Pd2Cu7Sn3 (Imm2)

This crystal was modelled from Ni2Cu7Sn3 (Imm2; itself made from Cu3Sn by substitution) by replacing Ni by Pd.

Method
Structure relaxed by r2SCAN in our DFT code. Relaxed separately: the hybrid HSE06 (our DFT code), PBEsol (our DFT code) and the machine-learned potential MACE-MPA-0.

Computing times, on virtual CPUs of a shared AMD EPYC server
Method | k-points | One run
r2SCAN (our DFT code) | 8×8×8 | 3.3 min on 2 CPUs
r2SCAN (VASP) | 8×8×8 | not given
PBEsol (our DFT code) | 8×8×8 | 3.2 min on 1 CPU
HLE17 (VASP) | 8×8×8 | not given
r2SCAN+rVV10 (our DFT code) | 8×8×8 | 98 s on 2 CPUs
HISS (our DFT code) | 8×8×8 | 2.1 min on 16 CPUs
HSE06 (our DFT code) | 8×8×8 | 1.9 min on 16 CPUs
MACE-MPA-0 | n/a | under 1 s on 1 CPU
One run is the wall time to compute the 12-atom cell from scratch, at fixed geometry with those k-points, plus any analysis of its bands, orbitals and charges, which differs between methods.

HSE06 tends to make a metal's bands too wide and its moments too large, so a GGA is often nearer to measurement. The density of states is a broadened average over interpolated bands, and can be 20% or more from the value at the Fermi level itself.

Structure
data_Pd2Cu7Sn3
_symmetry_space_group_name_H-M 'Imm2'
_symmetry_Int_Tables_number 44
_cell_length_a 3.863
_cell_length_b 11.664
_cell_length_c 7.704
_cell_angle_alpha 90
_cell_angle_beta 90
_cell_angle_gamma 90
loop_
_atom_site_label
_atom_site_fract_x
_atom_site_fract_y
_atom_site_fract_z
Pd1 0 0.1661 0.7501
Cu1 0 0 0.491
Cu2 0 0.5 0.2483
Cu3 0.5 0 0.2511
Cu4 0 0.3366 0.5065
Cu5 0 0.1621 0.2492
Sn1 0 0 0.0007
Sn2 0 0.3333 0.9987

Properties
Property | Method and value
Formation energy (eV/atom) | r2SCAN gives −0.098, HSE06 gives −0.220, PBEsol gives −0.143, MACE-MPA-0 gives −0.134
Volume per atom (Å³) | r2SCAN gives 14.46, HSE06 gives 14.78, PBEsol gives 14.22, MACE-MPA-0 gives 14.82
Bulk modulus (GPa) | MACE-MPA-0 gives 119
Density of states within 0.4 eV of E_F (states/eV per atom) | r2SCAN gives 0.30, HSE06 gives 0.26, PBEsol gives 0.32

It has no band gap in r2SCAN. It has none in HISS or HSE06 either.

Stability
At 0 K, MACE-MPA-0 finds no imaginary vibration in a supercell of 24 atoms.